Crystal record: MgHg3Se4 (I-42m)

The starting structure is a calculated one from the Alexandria database (agm006057147).

The geometry is from r2SCAN (VASP, 500 eV cutoff) under symmetry constraints. Values from PBEsol (Quantum ESPRESSO), the machine-learned potential PET-OMat-S and optB88-vdW (VASP) follow a separate relaxation.

Computing times, on virtual CPUs of a shared Intel Xeon server
Method | k-points | One run
r2SCAN (VASP) | 6×6×6 | not given
PBEsol (Quantum ESPRESSO) | 6×6×6 | 2.6 min on 6 CPUs
optB88-vdW (VASP) | 6×6×6 | not given
revTPSS (VASP) | 6×6×6 | not given
mBEEF (VASP) | 6×6×6 | not given
HSE06 (VASP) | 2×2×2 | not given
PET-OMat-S | n/a | under 1 s on 1 CPU
One run is the wall time to compute the 8-atom cell from scratch, at fixed geometry with those k-points, plus any analysis of its bands, orbitals and charges, which differs between methods. Semilocal runs correct the energies, forces and stresses of HSE06 (VASP) for a coarse k-mesh, and a single run's time leaves them out.

The crystal is tetragonal (I-42m). Its primitive cell in POSCAR format:
MgHg3Se4
1.0
-3.0634 3.0634 6.1246
3.0634 -3.0634 6.1246
3.0634 3.0634 -6.1246
Mg Se Hg
1 4 3
Direct
0 0 0
0.879 0.3641 0
0.6359 0.6359 0.5149
0.3641 0.879 0
0.121 0.121 0.4851
0.5 0.5 0
0.25 0.75 0.5
0.75 0.25 0.5

Mg has 4 Se at 2.58 Å; Hg has 4 Se at 2.68 Å.

Method | Formation energy (eV/atom) | Bulk modulus (GPa) | Shear modulus (GPa)
r2SCAN | −0.536 | n/a | n/a
PBEsol | −0.435 | 50 | 14
PET-OMat-S | −0.446 | 42 | 15
optB88-vdW | −0.417 | n/a | n/a

At 0 K, PBEsol finds no imaginary vibration at the zone centre.